Computed properties of CoFeSb (P4/nmm)

This crystal was modelled from CuFeSb (P4/nmm) by replacing Cu by Co.

Structure relaxed by r2SCAN in our DFT code. Also run on that structure: PBEsol+SOC (VASP). Relaxed separately: the hybrid HSE06 (our DFT code) and PBEsol (our DFT code).

Computing times, on virtual CPUs of a shared AMD EPYC server
Method | k-points | One run
r2SCAN (our DFT code) | 9×9×6 | 96 s on 1 CPU
PBEsol (our DFT code) | 9×9×6 | 55 s on 1 CPU
PBEsol+SOC (VASP) | 9×9×6 | not given
r2SCAN-L (VASP) | 9×9×6 | not given
r2SCAN+rVV10 (our DFT code) | 9×9×6 | 1.8 min on 2 CPUs
HSE06 (our DFT code) | 7×7×5 | 96 s on 6 CPUs
HISS (our DFT code) | 7×7×5 | 1.8 min on 6 CPUs
PBEsol+DMFT (w2dynamics) | 10×10×6 | not given
One run is the wall time to compute the 6-atom cell from scratch, at fixed geometry with those k-points, plus any analysis of its bands, orbitals and charges, which differs between methods. DMFT's k-points and times are for primitive cells, which can have fewer atoms, and one run covers its bands and all the iterations of its loop.

r2SCAN tends to overstate a metal's moments. HSE06 tends to make a metal's bands too wide and its moments too large, so a GGA is often nearer to measurement. The density of states is a broadened average over interpolated bands, and can be 20% or more from the value at the Fermi level itself. Bulk CoFeSb was computed with parallel spins. At its relaxed geometry under PBEsol, the lower of two antiparallel starts ends within 15 meV per magnetic atom, so the true order is left open. That test may not hold for r2SCAN, which finds much larger moments.

Property | r2SCAN | HSE06 | PBEsol | PBEsol+SOC
Formation energy (eV/atom) | 0.013 | −0.199 | 0.019 | n/a
Spin moment per atom (μB) | 1.52 | 1.56 | 0.84 | 1.30
Volume per atom (Å³) | 15.76 | 16.14 | 14.00 | n/a
Bulk modulus (GPa) | n/a | n/a | 112 | n/a
Density of states at E_F (states/eV per atom) | 0.34 | 0.25 | 1.15 | 1.11
Shear modulus (GPa) | n/a | n/a | 53 | n/a
Debye temperature from elasticity (K) | n/a | n/a | 329 | n/a
Highest phonon at Γ (cm⁻¹) | 257 | n/a | 252 | n/a

It has no band gap in r2SCAN, and the states at the Fermi level are mainly Fe d and Co d. It has none in HSE06 or HISS either. In Quantum ESPRESSO, PBEsol converged to another spin state. The machine-learned potential PET-OMat-S disagrees on the shear modulus, giving 32 GPa. Dynamical mean-field theory (PBEsol+DMFT in w2dynamics; U = 7.3 eV and J = 0.88 eV on Co d; U = 6.6 eV and J = 0.82 eV on Fe d; a static U of 2 eV on Sb p) describes the paramagnet at 600 K. Such results depend on U and J, and some true Mott insulators stay metals. The paramagnet is a bad metal, in which d electrons of Fe scatter too strongly to form quasiparticles, so it has no mass enhancement. It has unscreened d moments of up to 1.9 μB.

At 0 K, r2SCAN finds no imaginary vibration at the zone centre.

Tetragonal, P4/nmm (No. 129, origin choice 1), with a = 3.901 Å, c = 6.215 Å
Fe 2a (0, 0, 0)
Co 2c (1/2, 0, 0.247)
Sb 2c (0, 1/2, 0.316)